Relaxed structures from a DFT study of interstitial K in InSe (R3m)

They can include metastable forms and reference structures, such as a clean host or a free molecule. Learned potentials proposed many of the starting structures, and made any amorphous part.

A periodic cell (In24KSe24, charge +1), relaxed in r2SCAN+rVV10:
49
Lattice="-8.0384 2.3205 -8.4174 -2.0096 -8.1217 -8.4174 -10.048 1.1602 8.4174" pbc="T T T"
In -10.058 -5.815 -14.081
Se -10.137 -3.491 -12.802
Se -6.044 -5.863 -9.804
Se -10.135 -5.847 -9.767
Se -8.085 -2.316 -9.81
Se -12.083 -2.322 -9.411
In -8.085 -4.674 -8.617
In -9.978 -1.081 -8.453
In -16.077 -4.733 -8.337
In -12.051 -4.722 -8.33
In -14.071 -1.157 -8.022
In -8.118 -4.686 -5.866
In -3.956 -4.682 -5.886
In -6.029 -1.103 -5.875
In -10.136 -1.068 -5.704
In -12.019 2.165 -5.715
In -16.088 -4.697 -5.564
In -12.029 -4.644 -5.553
In -14.099 -1.181 -5.288
Se -6.031 -5.857 -4.704
Se -8.071 -2.305 -4.669
Se -3.935 -2.286 -4.718
Se -6.074 1.073 -4.386
Se -14.044 -5.832 -4.332
Se -9.967 -5.753 -4.328
Se -16.184 -2.389 -4.259
Se -11.964 -2.33 -4.275
Se -14.034 1.242 -4.285
Se -10.028 1.166 -4.323
K -6.004 -3.492 -2.947
Se -11.979 -4.662 -1.357
Se -1.981 -1.154 -1.393
Se -14.026 -1.143 -1.402
Se -9.982 -1.19 -1.312
Se -16.05 2.385 -1.347
Se -12.047 2.398 -1.306
Se -8.028 -4.637 -0.964
Se -6.068 -1.179 -1
In -14.048 -3.505 -0.222
In -16.08 0.013 -0.213
In -12.012 0.027 -0.151
In -3.92 -0.008 -0.046
In -10.129 -3.435 0.078
In -8.123 0.055 0.09
In -11.903 0.09 2.627
In -10.099 -3.467 2.854
In -8.037 0.032 2.865
Se -10.063 -1.131 4.088
In -10.041 1.159 8.368

A periodic cell (In24KSe24, charge -1), relaxed in r2SCAN+rVV10:
49
Lattice="-8.0384 2.3205 -8.4174 -2.0096 -8.1217 -8.4174 -10.048 1.1602 8.4174" pbc="T T T"
In -10.081 -5.826 -14.059
Se -10.173 -3.457 -12.831
Se -7.977 -2.377 -10.024
Se -6.014 -5.783 -9.93
Se -10.079 -5.825 -9.704
Se -11.968 -2.247 -9.423
In -7.987 -4.607 -8.648
In -9.712 -1.082 -8.382
In -16.04 -4.737 -8.343
In -12.016 -4.634 -8.345
In -13.816 -1.043 -7.931
In -4.072 -4.795 -5.913
In -8.094 -4.641 -5.889
In -6.229 -1.146 -5.92
In -10.552 -0.845 -5.712
In -11.995 1.768 -5.726
In -16.095 -4.734 -5.584
In -12.069 -4.63 -5.562
In -14.143 -1.224 -5.225
Se -4.07 -2.342 -4.826
Se -6.112 -5.982 -4.749
Se -8.27 -2.278 -4.699
Se -9.98 -5.759 -4.407
Se -6.071 1.024 -4.425
Se -14.063 -5.867 -4.332
Se -16.293 -2.427 -4.304
Se -14.132 1.204 -4.195
Se -12.093 -2.44 -4.12
Se -9.894 1.282 -4.104
K -6.102 -3.529 -2.953
Se -11.938 -4.666 -1.354
Se -13.974 -1.121 -1.373
Se -1.926 -1.14 -1.385
Se -16.019 2.4 -1.352
Se -9.942 -1.165 -1.308
Se -12.001 2.422 -1.314
Se -5.944 -1.14 -0.982
Se -7.93 -4.587 -0.807
In -14.036 -3.516 -0.253
In -16.109 -0.007 -0.265
In -11.966 0.06 -0.135
In -3.776 0.142 0.01
In -10.105 -3.415 0.068
In -8.034 0.034 0.082
In -11.989 0.059 2.638
In -10.154 -3.442 2.825
In -8.05 -0.006 2.857
Se -10.119 -1.12 4.074
In -10.02 1.155 8.386

A periodic cell (In24KSe24, charge -1), relaxed in r2SCAN+rVV10:
49
Lattice="-8.0384 2.3205 -8.4174 -2.0096 -8.1217 -8.4174 -10.048 1.1602 8.4174" pbc="T T T"
In -9.932 -5.832 -14.037
Se -9.962 -3.395 -13.006
Se -10.035 -5.584 -9.876
Se -6.185 -5.869 -9.646
Se -12.073 -2.183 -9.515
Se -8.127 -2.321 -9.353
In -16.112 -4.673 -8.54
In -4.13 -4.695 -8.537
In -12.047 -4.643 -8.494
In -8.072 2.32 -8.376
In -8.156 -4.781 -8.255
In -10.132 -1.161 -8.004
In -16.011 -4.663 -5.762
In -4.04 -4.658 -5.791
In -11.988 -4.665 -5.717
In -6.036 -1.027 -5.661
In -14.084 -1.048 -5.616
In -8.002 -4.561 -5.498
In -11.957 2.291 -5.38
In -10.032 -1.195 -5.264
Se -3.891 -2.231 -4.745
Se -14.017 -5.922 -4.566
Se -16.12 -2.343 -4.502
Se -12.189 -2.396 -4.352
Se -10.052 -5.689 -4.282
Se -5.928 -5.709 -4.296
Se -5.894 1.232 -4.326
Se -7.855 -2.24 -4.2
Se -13.994 1.125 -4.165
Se -9.853 1.204 -4.187
K -1.667 -3.1 -2.958
Se -10.238 -1.343 -1.735
Se -12.213 -4.762 -1.395
Se -7.993 -4.673 -1.36
Se -14.273 -1.211 -1.387
Se -16.18 2.332 -1.363
Se -12.055 2.369 -1.406
Se -6.226 -1.065 -1.254
Se -2.257 -1.11 -0.76
In -12.102 -0.084 -0.394
In -10.138 -3.536 -0.309
In -8.546 0.142 -0.139
In -6.154 -3.338 0.021
In -16.092 0.084 0.009
In -4.535 0.137 0.348
In -11.815 0.026 2.343
In -7.256 0.455 2.394
In -9.94 -3.457 2.454
Se -9.656 -1.037 3.442

A periodic cell (In24KSe24, charge +1), relaxed in HSE06:
49
Lattice="-8.0384 2.3205 -8.4174 -2.0096 -8.1217 -8.4174 -10.048 1.1602 8.4174" pbc="T T T"
In -10.061 -5.814 -14.084
Se -10.123 -3.492 -12.817
Se -6.043 -5.863 -9.788
Se -8.087 -2.309 -9.804
Se -10.131 -5.844 -9.749
Se -12.086 -2.324 -9.396
In -8.08 -4.665 -8.617
In -9.982 -1.083 -8.45
In -16.08 -4.735 -8.34
In -12.056 -4.727 -8.332
In -14.072 -1.158 -8.022
In -8.122 -4.69 -5.865
In -3.947 -4.687 -5.886
In -6.026 -1.092 -5.875
In -10.134 -1.069 -5.698
In -12.021 2.172 -5.712
In -16.082 -4.691 -5.566
In -12.03 -4.648 -5.557
In -14.098 -1.18 -5.29
Se -6.027 -5.849 -4.716
Se -8.062 -2.309 -4.687
Se -3.941 -2.291 -4.734
Se -6.07 1.088 -4.402
Se -14.042 -5.833 -4.345
Se -9.972 -5.758 -4.339
Se -16.183 -2.384 -4.272
Se -11.967 -2.335 -4.289
Se -14.038 1.242 -4.297
Se -10.029 1.168 -4.335
K -6.001 -3.493 -2.943
Se -1.974 -1.154 -1.378
Se -14.027 -1.141 -1.391
Se -11.986 -4.663 -1.349
Se -9.992 -1.19 -1.295
Se -16.052 2.378 -1.337
Se -12.051 2.389 -1.294
Se -8.026 -4.636 -0.95
Se -6.068 -1.183 -0.989
In -14.048 -3.501 -0.22
In -16.081 0.009 -0.211
In -12.016 0.026 -0.142
In -3.921 -0.013 -0.045
In -10.133 -3.439 0.074
In -8.123 0.052 0.086
In -11.905 0.086 2.633
In -10.095 -3.46 2.851
In -8.041 0.031 2.862
Se -10.062 -1.129 4.081
In -10.038 1.16 8.367

A periodic cell (In24KSe24, net moment 1 μB), relaxed in HSE06:
49
Lattice="-8.0384 2.3205 -8.4174 -2.0096 -8.1217 -8.4174 -10.048 1.1602 8.4174" pbc="T T T"
In -10.066 -5.817 -14.078
Se -10.139 -3.473 -12.833
Se -8.013 -2.368 -9.939
Se -6.029 -5.839 -9.829
Se -10.114 -5.841 -9.722
Se -12.021 -2.286 -9.435
In -8.041 -4.642 -8.648
In -9.845 -1.082 -8.431
In -16.07 -4.731 -8.335
In -12.033 -4.667 -8.341
In -13.931 -1.118 -7.989
In -8.109 -4.651 -5.897
In -3.997 -4.723 -5.897
In -6.132 -1.119 -5.904
In -10.378 -0.952 -5.706
In -11.991 2.029 -5.703
In -16.082 -4.703 -5.569
In -12.047 -4.635 -5.558
In -14.066 -1.195 -5.27
Se -4.02 -2.315 -4.765
Se -6.063 -5.894 -4.743
Se -8.191 -2.277 -4.723
Se -9.966 -5.759 -4.392
Se -6.067 1.062 -4.428
Se -14.048 -5.852 -4.348
Se -16.196 -2.389 -4.303
Se -14.06 1.223 -4.261
Se -12.037 -2.411 -4.168
Se -9.963 1.234 -4.226
K -6.088 -3.507 -2.956
Se -14.003 -1.131 -1.371
Se -1.962 -1.137 -1.38
Se -11.966 -4.665 -1.331
Se -9.978 -1.183 -1.27
Se -16.045 2.383 -1.328
Se -12.033 2.398 -1.275
Se -6.022 -1.176 -0.99
Se -7.978 -4.615 -0.876
In -14.046 -3.505 -0.234
In -16.108 -0.009 -0.242
In -12.002 0.037 -0.119
In -3.876 0.019 -0.021
In -10.114 -3.44 0.085
In -8.078 0.04 0.088
In -11.959 0.06 2.652
In -10.107 -3.457 2.851
In -8.029 0.011 2.859
Se -10.076 -1.123 4.068
In -10.04 1.153 8.377

A periodic cell (In24KSe24, charge -1), relaxed in HSE06:
49
Lattice="-8.0384 2.3205 -8.4174 -2.0096 -8.1217 -8.4174 -10.048 1.1602 8.4174" pbc="T T T"
In -10.086 -5.824 -14.056
Se -10.163 -3.454 -12.847
Se -7.966 -2.377 -10.013
Se -6.009 -5.783 -9.902
Se -10.084 -5.826 -9.688
Se -11.97 -2.247 -9.411
In -7.991 -4.605 -8.644
In -9.713 -1.089 -8.386
In -16.041 -4.733 -8.349
In -12.021 -4.633 -8.348
In -13.805 -1.044 -7.925
In -4.071 -4.792 -5.907
In -8.093 -4.635 -5.887
In -6.232 -1.142 -5.917
In -10.572 -0.836 -5.726
In -11.991 1.77 -5.732
In -16.094 -4.738 -5.59
In -12.072 -4.637 -5.567
In -14.13 -1.219 -5.226
Se -6.111 -5.967 -4.76
Se -4.076 -2.342 -4.836
Se -8.266 -2.277 -4.714
Se -9.982 -5.763 -4.426
Se -6.069 1.033 -4.442
Se -14.064 -5.871 -4.347
Se -16.282 -2.425 -4.332
Se -14.127 1.21 -4.216
Se -12.088 -2.449 -4.14
Se -9.9 1.284 -4.119
K -6.104 -3.527 -2.949
Se -13.976 -1.118 -1.364
Se -1.918 -1.138 -1.369
Se -11.945 -4.668 -1.337
Se -9.951 -1.163 -1.29
Se -16.024 2.397 -1.334
Se -12.002 2.41 -1.299
Se -5.949 -1.148 -0.967
Se -7.927 -4.588 -0.796
In -16.107 -0.008 -0.259
In -14.033 -3.507 -0.244
In -11.972 0.055 -0.126
In -3.785 0.128 0.007
In -10.101 -3.421 0.064
In -8.035 0.032 0.081
In -11.992 0.051 2.644
In -10.151 -3.438 2.822
In -8.051 -0.007 2.854
Se -10.115 -1.119 4.067
In -10.02 1.156 8.393

A periodic cell (In24KSe24, charge -1), relaxed in HSE06:
49
Lattice="-8.0384 2.3205 -8.4174 -2.0096 -8.1217 -8.4174 -10.048 1.1602 8.4174" pbc="T T T"
In -9.931 -5.827 -14.038
Se -9.962 -3.394 -13.021
Se -10.037 -5.582 -9.859
Se -6.185 -5.872 -9.631
Se -12.073 -2.192 -9.493
Se -8.137 -2.314 -9.338
In -16.102 -4.663 -8.539
In -12.055 -4.652 -8.494
In -4.13 -4.693 -8.537
In -8.068 2.307 -8.382
In -8.153 -4.778 -8.259
In -10.137 -1.15 -8.006
In -16.018 -4.66 -5.754
In -4.04 -4.656 -5.785
In -11.979 -4.666 -5.716
In -6.032 -1.03 -5.658
In -14.072 -1.049 -5.617
In -8.001 -4.573 -5.498
In -11.975 2.296 -5.379
In -10.034 -1.193 -5.267
Se -3.888 -2.233 -4.755
Se -14.015 -5.918 -4.589
Se -16.119 -2.329 -4.528
Se -12.182 -2.399 -4.362
Se -10.049 -5.686 -4.286
Se -5.928 -5.71 -4.302
Se -5.901 1.227 -4.333
Se -7.861 -2.249 -4.225
Se -13.993 1.115 -4.167
Se -9.864 1.21 -4.213
K -1.669 -3.108 -2.96
Se -10.249 -1.344 -1.72
Se -12.209 -4.767 -1.375
Se -7.997 -4.669 -1.361
Se -14.268 -1.2 -1.368
Se -12.061 2.37 -1.407
Se -16.16 2.336 -1.347
Se -6.223 -1.07 -1.239
Se -2.245 -1.113 -0.767
In -12.1 -0.075 -0.386
In -10.138 -3.537 -0.308
In -8.541 0.138 -0.138
In -6.156 -3.344 0.018
In -16.101 0.085 0.007
In -4.524 0.129 0.341
In -11.813 0.022 2.35
In -7.254 0.457 2.399
In -9.947 -3.442 2.455
Se -9.663 -1.035 3.441

A periodic cell (In24KSe24, charge +1), relaxed in DD-RSH-CAM:
49
Lattice="-8.0384 2.3205 -8.4174 -2.0096 -8.1217 -8.4174 -10.048 1.1602 8.4174" pbc="T T T"
In -10.061 -5.814 -14.074
Se -10.123 -3.493 -12.807
Se -6.043 -5.863 -9.798
Se -10.131 -5.844 -9.76
Se -8.088 -2.309 -9.814
Se -12.087 -2.323 -9.403
In -8.081 -4.664 -8.627
In -9.983 -1.082 -8.459
In -16.079 -4.735 -8.349
In -12.055 -4.727 -8.341
In -14.072 -1.157 -8.023
In -8.123 -4.691 -5.859
In -3.945 -4.688 -5.88
In -6.026 -1.09 -5.869
In -10.133 -1.069 -5.69
In -12.02 2.172 -5.703
In -16.082 -4.692 -5.558
In -12.029 -4.648 -5.548
In -14.098 -1.18 -5.277
Se -6.027 -5.847 -4.709
Se -8.061 -2.31 -4.679
Se -3.942 -2.292 -4.726
Se -6.07 1.088 -4.392
Se -14.041 -5.834 -4.335
Se -9.972 -5.758 -4.329
Se -16.184 -2.385 -4.262
Se -11.965 -2.335 -4.278
Se -14.037 1.242 -4.287
Se -10.029 1.168 -4.325
K -6.002 -3.493 -2.942
Se -11.986 -4.663 -1.359
Se -1.975 -1.154 -1.388
Se -14.027 -1.141 -1.401
Se -9.992 -1.19 -1.305
Se -16.052 2.378 -1.347
Se -12.051 2.39 -1.304
Se -8.024 -4.635 -0.957
Se -6.068 -1.185 -0.997
In -14.049 -3.502 -0.23
In -16.082 0.009 -0.221
In -12.016 0.027 -0.152
In -3.921 -0.013 -0.053
In -10.133 -3.439 0.065
In -8.123 0.052 0.077
In -11.905 0.085 2.641
In -10.095 -3.46 2.86
In -8.04 0.031 2.871
Se -10.062 -1.129 4.091
In -10.039 1.16 8.358

A periodic cell (In24KSe24, charge -1), relaxed in DD-RSH-CAM:
49
Lattice="-8.0384 2.3205 -8.4174 -2.0096 -8.1217 -8.4174 -10.048 1.1602 8.4174" pbc="T T T"
In -10.086 -5.825 -14.047
Se -10.163 -3.455 -12.837
Se -7.97 -2.374 -10.021
Se -6.009 -5.785 -9.913
Se -10.084 -5.826 -9.7
Se -11.971 -2.245 -9.418
In -7.991 -4.605 -8.655
In -16.041 -4.734 -8.357
In -12.021 -4.633 -8.357
In -9.714 -1.089 -8.393
In -13.805 -1.043 -7.926
In -4.069 -4.795 -5.901
In -8.097 -4.637 -5.882
In -6.233 -1.14 -5.911
In -10.562 -0.842 -5.717
In -11.993 1.777 -5.725
In -16.094 -4.738 -5.582
In -12.07 -4.636 -5.559
In -14.13 -1.219 -5.215
Se -4.079 -2.344 -4.83
Se -6.112 -5.964 -4.75
Se -8.263 -2.282 -4.702
Se -9.983 -5.764 -4.416
Se -6.069 1.033 -4.432
Se -14.063 -5.871 -4.34
Se -16.283 -2.425 -4.323
Se -14.126 1.211 -4.207
Se -12.085 -2.447 -4.132
Se -9.904 1.279 -4.113
K -6.102 -3.526 -2.945
Se -13.977 -1.118 -1.372
Se -1.918 -1.139 -1.377
Se -11.945 -4.668 -1.347
Se -9.951 -1.163 -1.3
Se -16.024 2.397 -1.344
Se -12.002 2.41 -1.309
Se -5.946 -1.149 -0.973
Se -7.925 -4.587 -0.802
In -14.034 -3.508 -0.253
In -16.108 -0.007 -0.268
In -11.972 0.055 -0.135
In -3.783 0.13 -0.001
In -10.101 -3.421 0.056
In -8.035 0.033 0.072
In -11.994 0.05 2.652
In -10.151 -3.438 2.829
In -8.05 -0.006 2.862
Se -10.114 -1.119 4.074
In -10.02 1.156 8.385

A periodic cell (In24KSe24, net moment 1 μB), relaxed in DD-RSH-CAM:
49
Lattice="-8.0384 2.3205 -8.4174 -2.0096 -8.1217 -8.4174 -10.048 1.1602 8.4174" pbc="T T T"
In -10.065 -5.818 -14.068
Se -10.141 -3.474 -12.824
Se -8.024 -2.36 -9.941
Se -6.029 -5.84 -9.843
Se -10.117 -5.843 -9.738
Se -12.023 -2.286 -9.439
In -8.044 -4.643 -8.661
In -9.853 -1.079 -8.439
In -16.068 -4.732 -8.341
In -12.032 -4.669 -8.349
In -13.926 -1.112 -7.983
In -8.112 -4.655 -5.893
In -3.998 -4.725 -5.893
In -6.132 -1.118 -5.9
In -10.364 -0.958 -5.701
In -11.995 2.027 -5.698
In -16.082 -4.703 -5.558
In -12.045 -4.634 -5.549
In -14.07 -1.192 -5.253
Se -4.02 -2.315 -4.761
Se -6.066 -5.896 -4.738
Se -8.186 -2.282 -4.715
Se -9.965 -5.758 -4.38
Se -6.067 1.059 -4.416
Se -14.047 -5.851 -4.338
Se -16.202 -2.391 -4.288
Se -12.027 -2.404 -4.165
Se -14.063 1.228 -4.247
Se -9.967 1.224 -4.223
K -6.085 -3.508 -2.953
Se -14.006 -1.132 -1.383
Se -1.958 -1.14 -1.39
Se -11.964 -4.665 -1.343
Se -9.978 -1.183 -1.281
Se -16.042 2.387 -1.341
Se -12.032 2.399 -1.286
Se -6.02 -1.174 -0.993
Se -7.972 -4.611 -0.875
In -16.108 -0.004 -0.253
In -14.046 -3.508 -0.245
In -12.004 0.037 -0.131
In -3.87 0.021 -0.028
In -10.114 -3.438 0.077
In -8.08 0.042 0.079
In -11.958 0.062 2.657
In -10.107 -3.457 2.86
In -8.032 0.011 2.869
Se -10.079 -1.123 4.079
In -10.037 1.154 8.368

A periodic cell (In24KSe24, charge -1), relaxed in DD-RSH-CAM:
49
Lattice="-8.0384 2.3205 -8.4174 -2.0096 -8.1217 -8.4174 -10.048 1.1602 8.4174" pbc="T T T"
In -9.931 -5.825 -14.029
Se -9.961 -3.391 -13.012
Se -10.036 -5.585 -9.868
Se -6.184 -5.873 -9.64
Se -12.071 -2.191 -9.502
Se -8.14 -2.313 -9.344
In -16.104 -4.664 -8.547
In -12.055 -4.652 -8.503
In -4.13 -4.693 -8.545
In -8.069 2.308 -8.39
In -8.152 -4.777 -8.267
In -10.139 -1.15 -8.007
In -4.04 -4.656 -5.779
In -16.018 -4.661 -5.745
In -11.98 -4.667 -5.709
In -14.074 -1.049 -5.61
In -6.03 -1.03 -5.65
In -7.999 -4.573 -5.491
In -11.972 2.296 -5.372
In -10.033 -1.194 -5.254
Se -3.885 -2.233 -4.748
Se -14.015 -5.919 -4.58
Se -16.12 -2.33 -4.519
Se -12.184 -2.4 -4.354
Se -10.047 -5.691 -4.281
Se -5.927 -5.711 -4.293
Se -5.901 1.227 -4.324
Se -7.859 -2.25 -4.214
Se -13.995 1.119 -4.164
Se -9.862 1.21 -4.203
K -1.671 -3.108 -2.959
Se -10.245 -1.34 -1.727
Se -12.209 -4.766 -1.385
Se -7.997 -4.669 -1.37
Se -14.268 -1.201 -1.378
Se -16.162 2.335 -1.357
Se -12.061 2.371 -1.415
Se -6.228 -1.067 -1.245
Se -2.246 -1.115 -0.774
In -12.101 -0.073 -0.395
In -10.137 -3.537 -0.317
In -8.541 0.14 -0.147
In -6.156 -3.344 0.008
In -16.101 0.084 -0.001
In -4.522 0.129 0.335
In -11.811 0.024 2.354
In -7.262 0.452 2.406
In -9.946 -3.444 2.461
Se -9.664 -1.037 3.451
